Relaxed structures: Zn6Se5Te

Films of Zn6Se5Te with (10-10) faces were cut to different thicknesses. Each has the bulk's composition, and bare surfaces. Indices refer to the conventional cell of the ordered crystal (P31m). On the hexagonal axes of the simpler crystal in which Se and Te aren't told apart, (10-10) is of the type {11-20}. The in-plane lattice was held at the bulk's, and all atoms relaxed.

Zn6Se5Te (P31m), relaxed in PBEsol (Quantum ESPRESSO):
{"group": "P31m", "cell": {"a": 6.969, "c": 6.613}, "sites": [["Se", "2b", "1/3", "2/3", 0.8739], ["Se", "3c", 0, 0.3387, 0.3752], ["Te", "1a", 0, 0, 0.8734], ["Zn", "1a", 0, 0, 0.4786], ["Zn", "2b", "1/3", "2/3", 0.5031], ["Zn", "3c", 0, 0.3511, 0.0062]]}

The (10-10) surface of Zn6Se5Te (P31m), 6.0 Å film, relaxed in HSE06 (VASP):
12
Lattice="6.6879 0 0 0 7.0602 0 0 0 17.237" pbc="T T F"
Se 0.89 6.924 6.443
Se 4.219 2.443 6.457
Zn 6.494 1.923 6.909
Zn 3.152 0.379 7.008
Te 0.945 3.538 8.618
Zn 3.63 3.482 8.618
Se 4.268 5.944 8.618
Zn 0.103 6.062 8.618
Zn 3.152 0.379 10.229
Zn 6.494 1.923 10.328
Se 4.219 2.443 10.78
Se 0.89 6.924 10.794

The (10-10) surface of Zn6Se5Te (P31m), 6.0 Å film, relaxed in PBEsol (Quantum ESPRESSO):
12
Lattice="6.6135 0 0 0 6.9695 0 0 0 17.237" pbc="T T F"
Se 0.88 6.822 6.447
Se 4.171 2.419 6.463
Zn 6.417 1.886 6.955
Zn 3.11 0.383 7.056
Zn 3.598 3.41 8.618
Te 0.942 3.515 8.618
Se 4.23 5.849 8.618
Zn 0.101 6.021 8.618
Zn 3.11 0.383 10.181
Zn 6.417 1.886 10.282
Se 4.171 2.419 10.774
Se 0.88 6.822 10.79

The (10-10) surface of Zn6Se5Te (P31m), 6.0 Å film, relaxed in r2SCAN (VASP):
12
Lattice="6.6604 0 0 0 7.0135 0 0 0 17.237" pbc="T T F"
Se 0.89 6.879 6.45
Se 4.206 2.425 6.465
Zn 6.464 1.905 6.94
Zn 3.137 0.378 7.031
Te 0.944 3.527 8.618
Zn 3.607 3.451 8.618
Se 4.255 5.895 8.618
Zn 0.097 6.033 8.618
Zn 3.137 0.378 10.206
Zn 6.464 1.905 10.297
Se 4.206 2.425 10.772
Se 0.89 6.879 10.787

The (10-10) surface of Zn6Se5Te (P31m), 12.1 Å film, relaxed in HSE06 (VASP):
24
Lattice="6.6879 0 0 0 7.0602 0 0 0 23.2825" pbc="T T F"
Se 4.168 2.406 6.424
Se 0.85 6.947 6.368
Zn 6.435 1.913 6.921
Zn 3.081 0.375 7.06
Zn 3.553 3.511 8.515
Zn 0.028 6.034 8.479
Te 0.896 3.543 8.583
Se 4.226 5.924 8.605
Se 4.233 2.344 10.632
Se 0.89 7.059 10.582
Zn 3.385 0.001 10.66
Zn 0.023 2.305 10.752
Zn 0.023 5.835 12.531
Zn 3.385 3.531 12.622
Se 0.89 3.528 12.701
Se 4.233 5.875 12.651
Te 0.896 0.013 14.699
Se 4.226 2.394 14.678
Zn 0.028 2.503 14.804
Zn 3.553 7.041 14.768
Zn 3.081 3.905 16.222
Zn 6.435 5.443 16.361
Se 0.85 3.417 16.915
Se 4.168 5.936 16.858

The (10-10) surface of Zn6Se5Te (P31m), 12.1 Å film, relaxed in PBEsol (Quantum ESPRESSO):
24
Lattice="6.6135 0 0 0 6.9695 0 0 0 23.2825" pbc="T T F"
Se 0.841 6.845 6.395
Se 4.121 2.386 6.476
Zn 6.36 1.87 7.002
Zn 3.037 0.38 7.129
Zn 0.025 5.974 8.499
Te 0.889 3.506 8.629
Zn 3.519 3.456 8.562
Se 4.183 5.844 8.638
Se 0.882 6.966 10.583
Zn 3.343 0.003 10.663
Se 4.189 2.315 10.652
Zn 0.024 2.273 10.773
Zn 0.024 5.758 12.509
Zn 3.343 3.488 12.619
Se 4.189 5.799 12.63
Se 0.882 3.481 12.699
Se 4.183 2.359 14.644
Te 0.889 0.021 14.653
Zn 3.519 6.941 14.72
Zn 0.025 2.489 14.783
Zn 3.037 3.864 16.153
Zn 6.36 5.355 16.28
Se 4.121 5.87 16.807
Se 0.841 3.361 16.888

The (10-10) surface of Zn6Se5Te (P31m), 12.1 Å film, relaxed in r2SCAN (VASP):
24
Lattice="6.6604 0 0 0 7.0135 0 0 0 23.2825" pbc="T T F"
Se 0.852 6.904 6.389
Se 4.158 2.386 6.461
Zn 6.412 1.895 6.971
Zn 3.067 0.373 7.104
Zn 3.537 3.478 8.543
Zn 0.023 6.002 8.489
Te 0.896 3.527 8.605
Se 4.211 5.879 8.625
Se 0.883 0 10.584
Se 4.217 2.326 10.646
Zn 3.359 0.003 10.664
Zn 0.022 2.294 10.759
Zn 0.022 5.8 12.523
Zn 3.359 3.509 12.618
Se 4.217 5.833 12.636
Se 0.883 3.507 12.698
Te 0.896 0.021 14.677
Se 4.211 2.373 14.657
Zn 3.537 6.985 14.74
Zn 0.023 2.495 14.794
Zn 3.067 3.879 16.178
Zn 6.412 5.402 16.311
Se 4.158 5.893 16.822
Se 0.852 3.397 16.893

The (10-10) surface of Zn6Se5Te (P31m), 18.1 Å film, relaxed in HSE06 (VASP):
36
Lattice="6.6879 0 0 0 7.0602 0 0 0 29.3279" pbc="T T F"
Se 0.833 6.94 6.335
Se 4.148 2.404 6.412
Zn 6.419 1.905 6.885
Zn 3.063 0.369 7.032
Zn 0.008 6.029 8.446
Te 0.878 3.54 8.54
Zn 3.535 3.503 8.51
Se 4.207 5.919 8.58
Zn 3.363 0.001 10.628
Se 4.212 2.342 10.626
Se 0.87 7.057 10.55
Zn 0.002 2.301 10.702
Zn 0.004 5.841 12.505
Se 0.878 3.542 12.629
Zn 3.361 3.533 12.628
Se 4.219 5.866 12.611
Te 0.881 0.008 14.664
Zn 3.518 0.013 14.664
Se 4.217 2.397 14.664
Zn 0 2.483 14.664
Se 0.878 3.542 16.699
Zn 3.361 3.533 16.7
Se 4.219 5.866 16.717
Zn 0.004 5.841 16.823
Zn 0.002 2.301 18.626
Zn 3.363 0.001 18.7
Se 4.212 2.342 18.702
Se 0.87 7.057 18.778
Se 4.207 5.919 20.748
Te 0.878 3.54 20.788
Zn 3.535 3.503 20.818
Zn 0.008 6.029 20.882
Zn 3.063 0.369 22.296
Zn 6.419 1.905 22.443
Se 4.148 2.404 22.915
Se 0.833 6.94 22.993

The (10-10) surface of Zn6Se5Te (P31m), 18.1 Å film, relaxed in PBEsol (Quantum ESPRESSO):
36
Lattice="6.6135 0 0 0 6.9695 0 0 0 29.3279" pbc="T T F"
Se 0.823 6.835 6.392
Se 4.099 2.38 6.481
Zn 6.341 1.862 6.984
Zn 3.018 0.372 7.13
Zn 0.006 5.972 8.501
Zn 3.503 3.449 8.573
Te 0.873 3.504 8.6
Se 4.165 5.838 8.64
Se 0.864 6.963 10.585
Zn 3.326 0.004 10.659
Zn 0.004 2.27 10.734
Se 4.169 2.315 10.666
Zn 0.002 5.759 12.517
Se 0.869 3.49 12.646
Zn 3.323 3.492 12.645
Se 4.172 5.797 12.627
Te 0.87 0.001 14.664
Zn 3.482 0.016 14.664
Se 4.168 2.374 14.664
Zn 6.61 2.454 14.664
Se 0.869 3.49 16.682
Zn 3.323 3.492 16.683
Se 4.172 5.797 16.7
Zn 0.002 5.759 16.811
Zn 0.004 2.27 18.594
Zn 3.326 0.004 18.669
Se 4.169 2.315 18.662
Se 0.864 6.963 18.743
Te 0.873 3.504 20.728
Se 4.165 5.838 20.688
Zn 3.503 3.449 20.755
Zn 0.006 5.972 20.827
Zn 3.018 0.372 22.198
Zn 6.341 1.862 22.344
Se 4.099 2.38 22.847
Se 0.823 6.835 22.936

The (10-10) surface of Zn6Se5Te (P31m), 18.1 Å film, relaxed in r2SCAN (VASP):
36
Lattice="6.6604 0 0 0 7.0135 0 0 0 29.3279" pbc="T T F"
Se 4.127 2.382 6.445
Se 0.826 6.89 6.367
Zn 6.378 1.878 6.942
Zn 3.039 0.366 7.084
Zn 3.521 3.477 8.533
Zn 0.007 5.991 8.472
Te 0.876 3.516 8.564
Se 4.191 5.88 8.611
Se 4.2 2.33 10.643
Se 0.869 7.01 10.567
Zn 3.346 0.006 10.651
Zn 0.006 2.289 10.717
Zn 0.009 5.801 12.511
Se 0.878 3.517 12.637
Zn 3.349 3.514 12.631
Se 4.208 5.833 12.62
Te 0.881 0.005 14.664
Zn 3.505 0.019 14.664
Se 4.202 2.391 14.664
Zn 0.001 2.466 14.664
Se 0.878 3.517 16.691
Zn 3.349 3.514 16.697
Se 4.208 5.833 16.708
Zn 0.009 5.801 16.817
Zn 0.006 2.289 18.611
Zn 3.346 0.006 18.677
Se 4.2 2.33 18.685
Se 0.869 7.01 18.761
Se 4.191 5.88 20.717
Te 0.876 3.516 20.764
Zn 3.521 3.477 20.794
Zn 0.007 5.991 20.856
Zn 3.039 0.366 22.244
Zn 6.378 1.878 22.386
Se 4.127 2.382 22.883
Se 0.826 6.89 22.961
